Relaxed structures: Hf5ZrN6

Films of Hf5ZrN6 with (100) faces were cut to different thicknesses. Each has the bulk's composition, and bare surfaces. The in-plane lattice was held at the bulk's, and all atoms relaxed.

Hf5ZrN6 (C2/m), relaxed in r2SCAN (VASP):
{"group": "C2/m", "cell": {"a": 13.948, "b": 3.194, "c": 6.411, "beta": 103.28}, "sites": [["Hf", "2a", 0, 0, 0], ["Hf", "4i", 0.1646, 0.5, 0.3341], ["Hf", "4i", 0.1652, 0.5, 0.831], ["N", "4i", 0.0005, 0.5, 0.759], ["N", "4i", 0.1674, 0, 0.0835], ["N", "4i", 0.1709, 0, 0.5858], ["Zr", "2c", 0, 0, 0.5]]}

Hf5ZrN6 (C2/m), relaxed in PBEsol (Quantum ESPRESSO):
{"group": "C2/m", "cell": {"a": 13.892, "b": 3.181, "c": 6.384, "beta": 103.32}, "sites": [["Hf", "2a", 0, 0, 0], ["Hf", "4i", 0.1654, 0.5, 0.3338], ["Hf", "4i", 0.1658, 0.5, 0.8319], ["N", "4i", 0.0003, 0.5, 0.7565], ["N", "4i", 0.167, 0, 0.0834], ["N", "4i", 0.1695, 0, 0.5849], ["Zr", "2c", 0, 0, 0.5]]}

The (100) surface of Hf5ZrN6 (C2/m), 6.8 Å film, relaxed in r2SCAN (VASP):
12
Lattice="3.1939 0 0 0 6.4108 0 0 0 17.5859" pbc="T T F"
N 1.597 4.811 6.392
N 1.597 1.606 6.458
Hf 0 3.219 6.669
Hf 0 6.404 6.669
N 0 0.054 8.793
Hf 1.597 1.606 8.793
N 0 3.157 8.793
Zr 1.597 4.811 8.793
Hf 0 3.219 10.917
Hf 0 6.404 10.917
N 1.597 1.606 11.128
N 1.597 4.811 11.194

The (100) surface of Hf5ZrN6 (C2/m), 6.8 Å film, relaxed in PBEsol (Quantum ESPRESSO):
12
Lattice="3.1813 0 0 0 6.384 0 0 0 17.5859" pbc="T T F"
N 1.591 4.791 6.415
N 1.591 1.599 6.463
Hf 0 3.202 6.672
Hf 0 6.38 6.672
N 0 0.039 8.793
Hf 1.591 1.599 8.793
N 0 3.159 8.793
Zr 1.591 4.791 8.793
Hf 0 3.202 10.914
Hf 0 6.38 10.914
N 1.591 1.599 11.123
N 1.591 4.791 11.171

The (100) surface of Hf5ZrN6 (C2/m), 13.5 Å film, relaxed in r2SCAN (VASP):
24
Lattice="3.1939 0 0 0 6.4108 0 0 0 24.3453" pbc="T T F"
N 1.597 4.816 6.401
N 1.597 1.611 6.477
Hf 0 3.227 6.647
Hf 0 6.405 6.641
N 0 0.062 8.745
Hf 1.597 1.608 8.809
N 0 3.156 8.756
Zr 1.597 4.815 8.804
Hf 0 3.221 10.996
Hf 0 6.404 10.988
N 1.597 1.61 11.091
N 1.597 4.81 11.137
N 0 0.008 13.209
Hf 1.597 1.596 13.349
N 0 3.207 13.255
Hf 1.597 4.824 13.357
Zr 0 0.003 15.541
Hf 0 3.209 15.537
N 1.597 1.662 15.589
N 1.597 4.756 15.6
Hf 1.597 1.591 17.699
Hf 1.597 4.823 17.704
N 0 0.002 17.945
N 0 3.207 17.868

The (100) surface of Hf5ZrN6 (C2/m), 13.5 Å film, relaxed in PBEsol (Quantum ESPRESSO):
24
Lattice="3.1813 0 0 0 6.384 0 0 0 24.3453" pbc="T T F"
N 1.591 4.794 6.436
N 1.591 1.603 6.491
Hf 0 3.207 6.664
Hf 0 6.382 6.66
N 0 0.045 8.766
Hf 1.591 1.601 8.822
N 0 3.159 8.773
Zr 1.591 4.794 8.819
Hf 0 3.205 11.01
Hf 0 6.381 11.003
N 1.591 1.603 11.089
N 1.591 4.791 11.122
N 0 0.006 13.223
Hf 1.591 1.593 13.335
N 0 3.195 13.256
Hf 1.591 4.8 13.343
Zr 0 0.003 15.526
Hf 0 3.197 15.523
N 1.591 1.639 15.572
N 1.591 4.753 15.579
Hf 1.591 1.591 17.682
Hf 1.591 4.8 17.685
N 0 0.004 17.91
N 0 3.195 17.854

The (100) surface of Hf5ZrN6 (C2/m), 20.3 Å film, relaxed in r2SCAN (VASP):
36
Lattice="3.1939 0 0 0 6.4108 0 0 0 31.1047" pbc="T T F"
N 1.597 4.819 6.395
N 1.597 1.616 6.466
Hf 0 0 6.625
Hf 0 3.23 6.63
N 0 0.065 8.724
N 0 3.162 8.735
Hf 1.597 1.612 8.802
Zr 1.597 4.82 8.798
Hf 0 3.224 10.981
Hf 0 6.41 10.971
N 1.597 1.617 11.074
N 1.597 4.812 11.121
N 0 0.011 13.209
Hf 1.597 1.592 13.322
N 0 3.213 13.265
Hf 1.597 4.837 13.335
N 1.597 1.675 15.543
Zr 0 0.006 15.552
Hf 0 3.212 15.552
N 1.597 4.748 15.562
Hf 1.597 1.587 17.77
N 0 3.211 17.84
Hf 1.597 4.831 17.782
N 0 0.002 17.895
N 1.597 1.612 19.984
N 1.597 4.807 20.031
Hf 0 0.014 20.134
Hf 0 3.199 20.124
Zr 1.597 1.603 22.307
Hf 1.597 4.811 22.302
N 0 3.262 22.37
N 0 6.358 22.381
Hf 0 0.013 24.48
Hf 0 3.194 24.474
N 1.597 4.807 24.639
N 1.597 1.605 24.709

The (100) surface of Hf5ZrN6 (C2/m), 20.3 Å film, relaxed in PBEsol (Quantum ESPRESSO):
36
Lattice="3.1813 0 0 0 6.384 0 0 0 31.1047" pbc="T T F"
N 1.591 4.796 6.446
N 1.591 1.606 6.5
Hf 0 0 6.663
Hf 0 3.209 6.666
N 0 0.047 8.766
Hf 1.591 1.604 8.83
N 0 3.162 8.772
Zr 1.591 4.797 8.826
Hf 0 0.002 11.007
Hf 0 3.205 11.013
N 1.591 1.606 11.085
N 1.591 4.793 11.119
N 0 0.008 13.24
Hf 1.591 1.593 13.325
N 0 3.199 13.276
Hf 1.591 4.806 13.335
N 1.591 1.648 15.546
Zr 0 0.006 15.552
Hf 0 3.198 15.552
N 1.591 4.749 15.559
Hf 1.591 1.59 17.77
N 0 3.198 17.828
Hf 1.591 4.804 17.779
N 0 0.005 17.864
N 1.591 1.604 19.986
N 1.591 4.791 20.019
Hf 0 0.011 20.098
Hf 0 3.191 20.091
Zr 1.591 1.6 22.278
N 0 3.235 22.333
Hf 1.591 4.793 22.274
N 0 6.35 22.338
Hf 0 0.013 24.442
Hf 0 3.188 24.439
N 1.591 4.791 24.605
N 1.591 1.601 24.659
